Monoclinic GaAl7P2As6 from first principles

GaAl7P2As6 was built from InAl7P2As6 (Pm; itself made from AlAs by substitution) by replacing In by Ga.

HSE06: hybrid DFT (VASP), gave the structure
r2SCAN: meta-GGA DFT (VASP), relaxed for itself
PET-OMAD-S: machine-learned potential, relaxed for itself

Computing times, on virtual CPUs of a shared Intel Xeon server
Method | k-points | One run
HSE06 (VASP) | 3×5×2 | 6.4 min on 16 CPUs
r2SCAN (VASP) | 4×6×2 | 3.9 min on 2 CPUs
HLE17 (VASP) | 4×6×2 | 6.5 min on 1 CPU
SCAN0 (VASP) | 2×3×1 | 2.5 min on 2 CPUs
PET-OMAD-S | n/a | under 1 s on 1 CPU
One run is the wall time to compute the 16-atom cell from scratch, at fixed geometry with those k-points, plus any analysis of its bands, orbitals and charges, which differs between methods. Semilocal runs correct the energies, forces and stresses of HSE06 (VASP) for a coarse k-mesh, and a single run's time leaves them out.

The formation energy's elemental references include orthorhombic P. The HSE06 k-mesh is coarse, which can put its gap about 0.05 eV off.

Property | HSE06 | r2SCAN | PET-OMAD-S
Band gap (eV) | 2.09 | 1.76 | n/a
Formation energy (eV/atom) | −0.632 | −0.629 | −0.441
Volume per atom (Å³) | 22.22 | 22.23 | 22.23
Bulk modulus (GPa) | n/a | n/a | 70

In HSE06 the gap is nearly direct; the valence edge is mainly As p. SCAN0 typically makes a semiconductor's gap 0.7 eV too wide. The hybrid SCAN0 in the program VASP disagrees on the band gap, giving 2.98 eV.

At 0 K, PET-OMAD-S finds no imaginary vibration in a supercell of 64 atoms.

The crystal is monoclinic, Pm (No. 6), with a = 6.887 Å, b = 3.976 Å, c = 13.186 Å, β = 100.0°. Its sites are Al 1b (0.744, 1/2, 0.7517), 1a (0.502, 0, 0.5062), 1b (0.250, 1/2, 0.2493), 1b (0.506, 1/2, 0.9979), 1a (0.256, 0, 0.7481), 1b (0.000, 1/2, 0.5010), 1a (0.749, 0, 0.2506); P 1b (0.810, 1/2, 0.9353), 1a (0.565, 0, 0.6900); As 1b (0.315, 1/2, 0.4393), 1a (0.061, 0, 0.1854), 1a (0.314, 0, 0.9361), 1b (0.061, 1/2, 0.6889), 1a (0.811, 0, 0.4388), 1b (0.563, 1/2, 0.1862); Ga 1a (0.992, 0, 0.9952).